Relaxed structures: Ti4AlN3

The amount of Cl in Ti4AlN3 was varied, by putting it in place of one N atom (site 2 of 2) in cells of 48 and 16 atoms. In each cell the atoms and the lattice relaxed.

Cl substituting for N (site 2 of 2) in Ti4AlN3 (P63/mmc), 5.56% Cl, relaxed in PBEsol (Quantum ESPRESSO):
{"group": "P-31m", "cell": {"a": 5.179, "c": 23.416}, "sites": [["Al", "6k", 0, 0.3329, 0.247], ["Cl", "1b", 0, 0, 0.5], ["N", "1a", 0, 0, 0], ["N", "2c", "1/3", "2/3", 0], ["N", "2d", "1/3", "2/3", 0.5], ["N", "6k", 0, 0.3242, 0.6099], ["N", "6k", 0, 0.3335, 0.8958], ["Ti", "2e", 0, 0, 0.1519], ["Ti", "2e", 0, 0, 0.3436], ["Ti", "4h", "1/3", "2/3", 0.1519], ["Ti", "4h", "1/3", "2/3", 0.3415], ["Ti", "6k", 0, 0.3332, 0.053], ["Ti", "6k", 0, 0.3702, 0.44]]}

Cl substituting for N (site 2 of 2) in Ti4AlN3 (P63/mmc), 16.7% Cl, relaxed in PBEsol (Quantum ESPRESSO):
16
Lattice="-1.4927 2.5855 0 -1.4927 -2.5855 0 0 0 24.5822" pbc="T T T"
N 0 0 0
Ti -1.493 -0.862 1.242
N -1.493 0.862 2.443
Ti 0 0 3.56
Al -1.493 -0.862 5.786
Ti 0 0 8.022
N -1.493 0.862 9.162
Ti -1.493 -0.862 10.269
Cl 0 0 12.291
Ti -1.493 0.862 14.313
N -1.493 -0.862 15.42
Ti 0 0 16.56
Al -1.493 0.862 18.797
Ti 0 0 21.022
N -1.493 -0.862 22.139
Ti -1.493 0.862 23.34
